Relaxed structures: HfH2

In HfH2, one Hf atom in 16 was replaced by Sn or W. All runs used one cell of 48 atoms, in which the atoms and the lattice relaxed.

Sn substituting for Hf in HfH2 (I4/mmm), 1 in 16, relaxed in r2SCAN (VASP):
{"group": "I4/mmm", "cell": {"a": 9.798, "c": 8.795}, "sites": [["H", "16m", 0.1217, 0.1217, 0.3708], ["H", "16m", 0.1476, 0.1476, 0.1405], ["H", "32o", 0.1219, 0.3728, 0.375], ["Hf", "2b", 0, 0, 0.5], ["Hf", "4c", 0, 0.5, 0], ["Hf", "8h", 0.2451, 0.2451, 0.5], ["Hf", "16n", 0, 0.2514, 0.2445], ["Sn", "2a", 0, 0, 0]]}

Sn substituting for Hf in HfH2 (I4/mmm), 1 in 16, relaxed in PBEsol (VASP):
{"group": "I4/mmm", "cell": {"a": 9.804, "c": 8.647}, "sites": [["H", "16m", 0.1213, 0.1213, 0.37], ["H", "16m", 0.146, 0.146, 0.1386], ["H", "32o", 0.1221, 0.373, 0.3753], ["Hf", "2b", 0, 0, 0.5], ["Hf", "4c", 0, 0.5, 0], ["Hf", "8h", 0.2446, 0.2446, 0.5], ["Hf", "16n", 0, 0.2517, 0.2444], ["Sn", "2a", 0, 0, 0]]}

W substituting for Hf in HfH2 (I4/mmm), 1 in 16, relaxed in r2SCAN (VASP):
{"group": "I4/mmm", "cell": {"a": 9.695, "c": 8.647}, "sites": [["H", "16m", 0.1201, 0.1201, 0.1182], ["H", "16m", 0.1238, 0.1238, 0.3736], ["H", "32o", 0.1243, 0.3742, 0.3749], ["Hf", "2b", 0, 0, 0.5], ["Hf", "4c", 0, 0.5, 0], ["Hf", "8h", 0.249, 0.249, 0], ["Hf", "16n", 0, 0.248, 0.2461], ["W", "2a", 0, 0, 0]]}

W substituting for Hf in HfH2 (I4/mmm), 1 in 16, relaxed in PBEsol (VASP):
{"group": "I4/mmm", "cell": {"a": 9.681, "c": 8.554}, "sites": [["H", "16m", 0.1197, 0.1197, 0.1186], ["H", "16m", 0.1244, 0.1244, 0.3743], ["H", "32o", 0.1244, 0.3743, 0.3747], ["Hf", "2b", 0, 0, 0.5], ["Hf", "4c", 0, 0.5, 0], ["Hf", "8h", 0.2485, 0.2485, 0], ["Hf", "16n", 0, 0.248, 0.2469], ["W", "2a", 0, 0, 0]]}
